Crystal record: HfSi3C4 (P3m1)

This crystal was modelled from ZrSi3C4 (P3m1; itself made from SiC by substitution) by replacing Zr by Hf.

VASP relaxed the cell in PBEsol, with PBE PAW potentials (C, Si, Hf_pv), a 520 eV cutoff, Gaussian smearing of 0.1 eV. That geometry also served for the hybrid PBE0@PBE (GPAW). A copy was also relaxed with the machine-learned potential SevenNet-0.

Computing times, on virtual CPUs of a shared server
Method | k-points | One run
PBEsol (VASP) | 14×14×4 | not given
r2SCAN (VASP) | 14×14×4 | not given
PBE0@PBE (GPAW) | 8×8×2 | 2.8 min on 2 CPUs
SevenNet-0 | n/a | under 1 s on 1 CPU
One run is the wall time to compute the 8-atom cell from scratch, at fixed geometry with those k-points, plus any analysis of its bands, orbitals and charges, which differs between methods.

A machine-learned potential finds that this structure, once disturbed, distorts and gains at least 73 meV per atom. The PBE0@PBE k-mesh misses a band edge, which was reached by a step of 0.44 eV along the PBEsol bands. The formation energy's elemental references include diamond-cubic C.

data_HfSi3C4
_symmetry_space_group_name_H-M 'P3m1'
_symmetry_Int_Tables_number 156
_cell_length_a 3.188
_cell_length_b 3.188
_cell_length_c 10.577
_cell_angle_alpha 90
_cell_angle_beta 90
_cell_angle_gamma 120
loop_
_atom_site_label
_atom_site_fract_x
_atom_site_fract_y
_atom_site_fract_z
C1 0.6667 0.3333 0.775
C2 0.3333 0.6667 0.2421
C3 0 0 0.4784
C4 0 0 0.0069
Si1 0.6667 0.3333 0.9503
Si2 0.3333 0.6667 0.4238
Si3 0 0 0.1873
Hf1 0 0 0.6882

Band gap (eV): PBEsol gives 0.89, PBE0@PBE gives 2.25
Formation energy (eV/atom): PBEsol gives −0.112, SevenNet-0 gives −0.216
Volume per atom (Å³): PBEsol gives 11.64, SevenNet-0 gives 11.68
Bulk modulus (GPa): SevenNet-0 gives 206

In PBEsol the gap is nearly direct; the conduction edge is mainly Hf d. The tight-binding model GFN1-xTB disagrees on the volume per atom, giving 12.55 Å³.

At 0 K, SevenNet-0 finds no imaginary vibration in a supercell of 32 atoms.